Crystal record: BaPbNb2O6 (P4mm)

This crystal was derived from BaPbTi2O6 (Pm; itself made from BaTiO3 by substitution) by replacing Ti by Nb.

How was it computed?
The geometry is from PBEsol (VASP, 520 eV cutoff) under symmetry constraints. Values from the machine-learned potential MACE-MPA-0 follow a separate relaxation.

Computing times, on virtual CPUs of a shared server
Method | k-points | One run
PBEsol (VASP) | 8×6×6 | 2.6 min on 4 CPUs
MACE-MPA-0 | n/a | under 1 s on 1 CPU
One run is the wall time to compute the 10-atom cell from scratch, at fixed geometry with those k-points, plus any analysis of its bands, orbitals and charges, which differs between methods.

The density of states is a broadened average over interpolated bands, and can be 20% or more from the value at the Fermi level itself.

Where are the atoms?
data_BaPbNb2O6
_symmetry_space_group_name_H-M 'P4mm'
_symmetry_Int_Tables_number 99
_cell_length_a 5.753
_cell_length_b 5.753
_cell_length_c 4.054
_cell_angle_alpha 90
_cell_angle_beta 90
_cell_angle_gamma 90
loop_
_atom_site_label
_atom_site_fract_x
_atom_site_fract_y
_atom_site_fract_z
O1 0.2512 0.2512 0.4853
O2 0 0.5 0.9889
Nb1 0 0.5 0.4912
Ba1 0 0 0.9881
Pb1 0.5 0.5 0.0531

What is known of its stability?
At 0 K, MACE-MPA-0 finds no imaginary vibration in a supercell of 80 atoms.

What does the calculation predict?
Formation energy (eV/atom): PBEsol gives −2.539, MACE-MPA-0 gives −2.484
Volume per atom (Å³): PBEsol gives 13.42, MACE-MPA-0 gives 14.18
Bulk modulus (GPa): MACE-MPA-0 gives 156
Density of states at E_F (states/eV per atom): PBEsol gives 0.29

It has no band gap in PBEsol, and the states at the Fermi level are mainly Nb d.